CsRb2K2H5 (C2/m)

This crystal was modelled from CsK4H5 (C2/m) by replacing 50% of the K by Na in an ordered pattern, then replacing Na by Rb.

PBEsol: plane-wave DFT (our DFT code), gave the structure
HSE06: hybrid DFT (our DFT code), relaxed for itself
HSE12s+SOC: hybrid DFT (our DFT code), at the PBEsol geometry

Computing times, on virtual CPUs of a shared AMD EPYC server
Method | k-points | One run
PBEsol (our DFT code) | 9×9×9 | 1.7 min on 1 CPU
r2SCAN (our DFT code) | 9×9×9 | 2 min on 1 CPU
mTASK (VASP) | 9×9×9 | not given
HSE12s+SOC (our DFT code) | 5×5×5 | 75 s on 12 CPUs
HSE06 (our DFT code) | 9×9×9 | 44 s on 16 CPUs
One run is the wall time to compute the 10-atom cell from scratch, at fixed geometry with those k-points, plus any analysis of its bands, orbitals and charges, which differs between methods.

HSE12s is a refit of the screened hybrid HSE06, with more exact exchange of half the range.

data_CsRb2K2H5
_symmetry_space_group_name_H-M 'C2/m'
_symmetry_Int_Tables_number 12
_cell_length_a 13.712
_cell_length_b 4.15
_cell_length_c 10.239
_cell_angle_alpha 90
_cell_angle_beta 119.58
_cell_angle_gamma 90
loop_
_atom_site_label
_atom_site_fract_x
_atom_site_fract_y
_atom_site_fract_z
H1 0 0 0.5
H2 0.2016 0 0.3185
H3 0.3982 0 0.1145
Rb1 0.1997 0 0.7924
K1 0.3988 0 0.5942
Cs1 0 0 0

Cs has 6 H at 3.04 to 3.06 Å; K has 6 H at 2.78 to 2.91 Å; Rb has 6 H at 2.88 to 3.07 Å.

Band gap (eV): PBEsol gives 2.60, HSE06 gives 3.81, HSE12s+SOC gives 3.76
Formation energy (eV/atom): PBEsol gives −0.193, HSE06 gives −0.188
Volume per atom (Å³): PBEsol gives 25.34, HSE06 gives 26.62
Bulk modulus (GPa): PBEsol gives 12
Shear modulus (GPa): PBEsol gives 9
Debye temperature from elasticity (K): PBEsol gives 213

In PBEsol the gap is nearly direct; the valence edge is mainly H s. mTASK in the program VASP disagrees on the band gap, giving 7.03 eV. Local-orbital LDA in the program CP2K disagrees on the volume per atom, giving 22.61 Å³.

At 0 K, PBEsol finds no imaginary vibration at the zone centre.